Computed properties of SrCa2Al (P4/mmm)

SrCa2Al was modelled from SrCa2Ga (P4/mmm) by replacing Ga by Al.

Method
We optimised the atoms and lattice with plane-wave r2SCAN in our DFT code, keeping the symmetry. For comparison we relaxed it with the hybrid HSE06 (our DFT code).

Computing times, on virtual CPUs of a shared AMD EPYC server
Method | k-points | One run
r2SCAN (our DFT code) | 10×10×4 | 43 s on 1 CPU
r2SCAN+rVV10 (VASP) | 10×10×4 | not given
OFR2 (VASP) | 10×10×4 | not given
HSE06 (our DFT code) | 8×8×3 | 43 s on 2 CPUs
HSE12s (our DFT code) | 8×8×3 | 56 s on 2 CPUs
One run is the wall time to compute the 4-atom cell from scratch, at fixed geometry with those k-points, plus any analysis of its bands, orbitals and charges, which differs between methods.

The plasma energy is the unscreened one, from the bands' slopes on the Fermi surface, which was sampled on a fine grid of its own, and not on the k-mesh. It is not the plasmon's energy, which is shifted by transitions between bands. Among metals that have been measured, Drude fits to optical data mostly come within 10% of such values for simple and noble metals. They are up to about 40% lower for transition metals and their compounds, and lower still for strongly correlated ones. The mean over directions is a root mean square. The resistivity is only the part that phonons cause in a perfect, ordered crystal, by the Boltzmann equation with harmonic phonons and no thermal expansion. In tests, half of 74 compounds measured 1.1 to 2 times r2SCAN's value, or 1.2 to 2.1 times PBEsol's, in part from their defects. A quarter measured more, carbides often several times as much, and a few about a third less than was computed. The mean over directions is the inverse of the mean conductivity, and is near a polycrystal's value. HSE06 tends to make a metal's bands too wide and its moments too large, so a GGA is often nearer to measurement.

Structure
The crystal is tetragonal (P4/mmm). Its primitive cell in POSCAR format:
SrCa2Al
1.0
3.8392 0 0
0 3.8392 0
0 0 10.0383
Ca Al Sr
2 1 1
Direct
0.5 0.5 0.3212
0.5 0.5 0.6788
0 0 0.5
0 0 0

Properties
Method | Formation energy (eV/atom) | Volume per atom (Å³) | Resistivity from phonons at 300 K (mean over directions), in μΩ cm | Drude plasma energy (mean over directions), in eV
r2SCAN | −0.083 | 36.99 | 25.7 | 4.00
HSE06 | −0.060 | 37.37 | n/a | n/a

It has no band gap in r2SCAN. It has none in HSE06 or HSE12s either. Local-orbital LDA in the program SIESTA disagrees on the volume per atom, giving 32.80 Å³. LDA in the program VASP disagrees on the volume per atom, giving 33.31 Å³.

Stability
At 0 K, r2SCAN finds no imaginary vibration in a supercell of 128 atoms.